Relaxed structures: Tl3AgH4

In Tl3AgH4, a fraction x of the Tl atoms was replaced by K. Every composition used one cell of 8 atoms with 3 of these sites, and the atoms and the lattice relaxed.

Tl3AgH4 (Imm2), relaxed in HSE06 (VASP):
{"group": "Imm2", "cell": {"a": 5.711, "b": 7.863, "c": 6.561}, "sites": [["Ag", "2b", 0, 0.5, 0.0275], ["H", "4c", 0.2329, 0, 0.6978], ["H", "4d", 0, 0.3059, 0.869], ["Tl", "2a", 0, 0, 0.9882], ["Tl", "4d", 0, 0.2345, 0.521]]}

Tl3AgH4 (Imm2), relaxed in PBEsol (VASP):
{"group": "Imm2", "cell": {"a": 5.533, "b": 7.569, "c": 6.346}, "sites": [["Ag", "2b", 0, 0.5, 0.0337], ["H", "4c", 0.242, 0, 0.7125], ["H", "4d", 0, 0.3099, 0.8637], ["Tl", "2a", 0, 0, 0.0011], ["Tl", "4d", 0, 0.235, 0.502]]}

Tl3AgH4 (Imm2), relaxed in WC (GPAW):
{"group": "Imm2", "cell": {"a": 5.518, "b": 7.525, "c": 6.347}, "sites": [["Ag", "2b", 0, 0.5, 0.0338], ["H", "4c", 0.2416, 0, 0.7129], ["H", "4d", 0, 0.31, 0.8618], ["Tl", "2a", 0, 0, 0.002], ["Tl", "4d", 0, 0.2355, 0.503]]}

KTl2AgH4 (Imm2), unstable to distortion according to a learned potential, relaxed in PBEsol (VASP):
{"group": "Imm2", "cell": {"a": 5.622, "b": 7.82, "c": 6.569}, "sites": [["Ag", "2b", 0, 0.5, 0.0121], ["H", "4c", 0.2354, 0, 0.6709], ["H", "4d", 0, 0.3122, 0.8534], ["K", "2a", 0, 0, 0.0507], ["Tl", "4d", 0, 0.2222, 0.5399]]}

KTl2AgH4 (Imm2), unstable to distortion according to a learned potential, relaxed in r2SCAN (VASP):
{"group": "Imm2", "cell": {"a": 5.781, "b": 7.898, "c": 6.629}, "sites": [["Ag", "2b", 0, 0.5, 0.0118], ["H", "4c", 0.2335, 0, 0.6654], ["H", "4d", 0, 0.3103, 0.8555], ["K", "2a", 0, 0, 0.0487], ["Tl", "4d", 0, 0.2216, 0.5445]]}

KTl2AgH4 (Imm2), unstable to distortion according to a learned potential, relaxed in WC (GPAW):
{"group": "Imm2", "cell": {"a": 5.618, "b": 7.782, "c": 6.566}, "sites": [["Ag", "2b", 0, 0.5, 0.0124], ["H", "4c", 0.2347, 0, 0.6707], ["H", "4d", 0, 0.3119, 0.8524], ["K", "2a", 0, 0, 0.0516], ["Tl", "4d", 0, 0.2226, 0.5406]]}

K2TlAgH4 (Imm2), relaxed in PBEsol (VASP):
{"group": "Imm2", "cell": {"a": 5.749, "b": 8.258, "c": 5.968}, "sites": [["Ag", "2b", 0, 0.5, 0.0093], ["H", "4c", 0.2496, 0.5, 0.2216], ["H", "4d", 0, 0.2968, 0.9187], ["K", "4d", 0, 0.2452, 0.4633], ["Tl", "2a", 0, 0, 0.9749]]}

K2TlAgH4 (Imm2), relaxed in r2SCAN (VASP):
{"group": "Imm2", "cell": {"a": 5.789, "b": 8.377, "c": 6.022}, "sites": [["Ag", "2b", 0, 0.5, 0.0071], ["H", "4c", 0.2477, 0, 0.7252], ["H", "4d", 0, 0.2991, 0.9168], ["K", "4d", 0, 0.245, 0.4622], ["Tl", "2a", 0, 0, 0.9756]]}

K3AgH4 (Imm2), unstable to distortion according to a learned potential, relaxed in HSE06 (VASP):
{"group": "Imm2", "cell": {"a": 6.075, "b": 8.486, "c": 6.266}, "sites": [["Ag", "2b", 0, 0.5, 0.0251], ["H", "4c", 0.2374, 0.5, 0.2053], ["H", "4d", 0, 0.3128, 0.8892], ["K", "2a", 0, 0, 0.0065], ["K", "4d", 0, 0.2396, 0.4853]]}

K3AgH4 (Imm2), unstable to distortion according to a learned potential, relaxed in PBEsol (VASP):
{"group": "Imm2", "cell": {"a": 5.939, "b": 8.34, "c": 6.16}, "sites": [["Ag", "2b", 0, 0.5, 0.0222], ["H", "4c", 0.2378, 0.5, 0.203], ["H", "4d", 0, 0.3118, 0.8915], ["K", "2a", 0, 0, 0.0138], ["K", "4d", 0, 0.2407, 0.4831]]}

K3AgH4 (Imm2), unstable to distortion according to a learned potential, relaxed in WC (GPAW):
{"group": "Imm2", "cell": {"a": 5.939, "b": 8.325, "c": 6.165}, "sites": [["Ag", "2b", 0, 0.5, 0.0223], ["H", "4c", 0.238, 0.5, 0.2027], ["H", "4d", 0, 0.3116, 0.8914], ["K", "2a", 0, 0, 0.0126], ["K", "4d", 0, 0.2406, 0.484]]}
